Relaxed structures from a DFT study of Hf on Sc's site in Sc2O3 (Ia-3)

They can include metastable forms and reference structures, such as a clean host or a free molecule. Learned potentials proposed many of the starting structures, and made any amorphous part.

A periodic cell (HfO48Sc31, charge +1), relaxed in DD-RSH-CAM:
80
Lattice="0 0 -9.8336 0 9.8336 0 9.8336 0 0" pbc="T T T"
O 3.509 1.271 -8.862
O 6.301 3.627 -8.891
O 1.377 6.223 -8.89
O 8.459 8.539 -8.893
O 6.201 0.945 -8.456
O 8.887 1.384 -8.543
O 0.94 3.54 -8.542
O 3.623 3.964 -8.455
O 8.535 5.861 -8.451
O 5.855 6.304 -8.541
O 3.963 8.459 -8.532
O 1.307 8.912 -8.436
Sc 4.939 2.486 -7.732
Sc 9.815 7.359 -7.724
Hf 2.82 0 -7.378
Sc 7.726 -0.001 -7.378
Sc 2.107 4.917 -7.377
Sc 7.027 4.918 -7.377
Sc 9.815 2.475 -7.032
Sc 4.941 7.347 -7.023
O 1.307 0.922 -6.318
O 8.535 3.973 -6.304
O 3.623 5.869 -6.3
O 6.2 8.888 -6.3
O 3.962 1.374 -6.223
O 5.854 3.529 -6.214
O 0.94 6.295 -6.213
O 8.887 8.45 -6.211
O 8.458 1.295 -5.862
O 1.376 3.612 -5.864
O 6.301 6.207 -5.863
O 3.509 8.562 -5.895
Sc 4.945 0.005 -4.89
Sc 2.45 2.126 -4.891
Sc 7.378 2.812 -4.916
Sc 4.917 4.916 -4.914
Sc 9.828 4.915 -4.916
Sc 2.442 7.008 -4.908
Sc 7.378 7.72 -4.918
Sc 9.814 9.826 -4.903
O 6.301 1.292 -3.977
O 3.531 3.623 -3.975
O 8.451 6.211 -3.975
O 1.385 8.539 -3.978
O 0.945 1.385 -3.63
O 8.89 3.533 -3.625
O 3.971 6.302 -3.628
O 5.858 8.454 -3.625
O 3.626 0.944 -3.54
O 6.208 3.972 -3.537
O 1.295 5.857 -3.538
O 8.54 8.89 -3.535
Sc 4.919 2.465 -2.808
Sc 9.831 7.368 -2.81
Sc 2.109 0.001 -2.461
Sc 7.031 0 -2.461
Sc 2.81 4.917 -2.46
Sc 7.723 4.917 -2.461
Sc 9.83 2.465 -2.111
Sc 4.918 7.369 -2.114
O 8.54 0.944 -1.386
O 1.295 3.976 -1.384
O 6.209 5.862 -1.384
O 3.626 8.89 -1.382
O 5.857 1.381 -1.296
O 3.97 3.532 -1.294
O 8.889 6.3 -1.296
O 0.944 8.45 -1.291
O 1.385 1.296 -0.943
O 8.451 3.623 -0.945
O 3.531 6.212 -0.946
O 6.301 8.543 -0.945
Sc 9.816 0.008 -0.018
Sc 7.378 2.114 -0.003
Sc 2.442 2.827 -0.013
Sc 4.917 4.917 -0.008
Sc 9.828 4.92 -0.005
Sc 7.378 7.023 -0.006
Sc 2.451 7.709 -0.033
Sc 4.944 9.83 -0.031

A periodic cell (HfO48Sc31, charge -1), relaxed in DD-RSH-CAM:
80
Lattice="0 0 -9.8336 0 9.8336 0 9.8336 0 0" pbc="T T T"
Sc 4.898 0.003 -9.821
Sc 7.361 2.113 -9.83
Sc 4.903 4.912 -9.825
Sc 9.813 4.941 -9.808
Sc 7.404 7.017 -9.792
O 3.498 1.27 -8.884
O 6.272 3.606 -8.886
O 1.389 6.242 -8.882
O 8.475 8.548 -8.878
O 8.867 1.395 -8.557
O 1.319 9.023 -8.622
O 0.929 3.542 -8.542
O 8.505 5.808 -8.462
O 5.848 6.293 -8.524
O 3.944 8.427 -8.482
O 6.186 0.934 -8.444
O 3.606 3.954 -8.449
Sc 4.88 2.433 -7.721
Sc 0.178 7.506 -7.614
Sc 2.079 4.906 -7.372
Sc 7.022 4.9 -7.378
Sc 7.714 9.824 -7.374
Hf 2.703 9.634 -7.223
Sc 9.8 2.469 -7.029
Sc 4.949 7.336 -6.988
O 1.295 1.024 -6.336
O 8.509 3.946 -6.286
O 3.593 5.864 -6.31
O 6.221 8.889 -6.291
O 3.941 1.322 -6.196
O 5.825 3.5 -6.202
O 0.832 6.143 -6.224
O 8.811 8.425 -6.202
O 8.454 1.274 -5.882
O 1.372 3.601 -5.847
O 6.294 6.189 -5.849
O 3.691 8.527 -5.756
Sc 2.317 7.119 -5.089
Sc 0.091 9.72 -5.011
Sc 4.972 0.011 -4.88
Sc 2.448 2.128 -4.891
Sc 7.37 2.787 -4.919
Sc 4.886 4.93 -4.898
Sc 9.822 4.882 -4.895
Sc 7.38 7.714 -4.899
O 3.524 3.622 -3.967
O 8.43 6.186 -3.956
O 6.324 1.293 -3.94
O 1.399 8.539 -3.893
O 0.965 1.381 -3.644
O 8.861 3.505 -3.612
O 1.276 5.863 -3.554
O 4.011 6.279 -3.599
O 5.879 8.454 -3.596
O 3.641 0.952 -3.515
O 6.197 3.966 -3.526
O 8.551 8.861 -3.533
Sc 4.914 2.464 -2.789
Sc 9.83 7.363 -2.801
Sc 2.105 0.009 -2.458
Sc 2.798 4.947 -2.484
Sc 7.71 4.91 -2.446
Sc 7.04 9.814 -2.447
Sc 0 2.463 -2.122
Sc 4.918 7.358 -2.105
O 8.522 0.963 -1.406
O 1.285 3.987 -1.386
O 6.209 5.851 -1.359
O 3.621 8.887 -1.367
O 5.844 1.374 -1.278
O 3.966 3.538 -1.291
O 8.883 6.299 -1.285
O 0.926 8.442 -1.306
O 1.363 1.309 -0.969
O 8.44 3.622 -0.937
O 3.528 6.212 -0.939
O 6.3 8.538 -0.913
Sc 9.795 0.003 -0.046
Sc 2.442 2.801 -0.003
Sc 2.44 7.728 -0.036
